Relaxed structures: BiFeO3

Biaxial strain was applied to BiFeO3 in the (001) plane. Positive strain is tensile. Indices refer to the conventional cell of the ordered crystal (P4mm). The atoms and the rest of the lattice relaxed, so that the only stress is the imposed one.

BiFeO3 (P4mm), +1% biaxial strain in the (001) plane, spin-polarized, relaxed in rev-vdW-DF2 (VASP):
{"group": "P4mm", "cell": {"a": 3.752, "c": 4.686}, "sites": [["Bi", "1b", 0.5, 0.5, 0.9614], ["Fe", "1a", 0, 0, 0.5307], ["O", "1a", 0, 0, 0.1359], ["O", "2c", 0, 0.5, 0.665]]}

BiFeO3 (P4mm), +2% biaxial strain in the (001) plane, spin-polarized, relaxed in rev-vdW-DF2 (VASP):
{"group": "P4mm", "cell": {"a": 3.789, "c": 4.617}, "sites": [["Bi", "1b", 0.5, 0.5, 0.9614], ["Fe", "1a", 0, 0, 0.534], ["O", "1a", 0, 0, 0.134], ["O", "2c", 0, 0.5, 0.6643]]}

BiFeO3 (P4mm), +3% biaxial strain in the (001) plane, spin-polarized, relaxed in rev-vdW-DF2 (VASP):
{"group": "P4mm", "cell": {"a": 3.826, "c": 4.539}, "sites": [["Bi", "1b", 0.5, 0.5, 0.9618], ["Fe", "1a", 0, 0, 0.5378], ["O", "1a", 0, 0, 0.1314], ["O", "2c", 0, 0.5, 0.6635]]}

BiFeO3 (P4mm), +3% biaxial strain in the (001) plane, other dimensions held, spin-polarized, relaxed in rev-vdW-DF2 (VASP):
{"group": "P4mm", "cell": {"a": 3.826, "c": 4.749}, "sites": [["Bi", "1a", 0, 0, 0.0499], ["Fe", "1b", 0.5, 0.5, 0.4692], ["O", "1b", 0.5, 0.5, 0.8563], ["O", "2c", 0, 0.5, 0.3333]]}
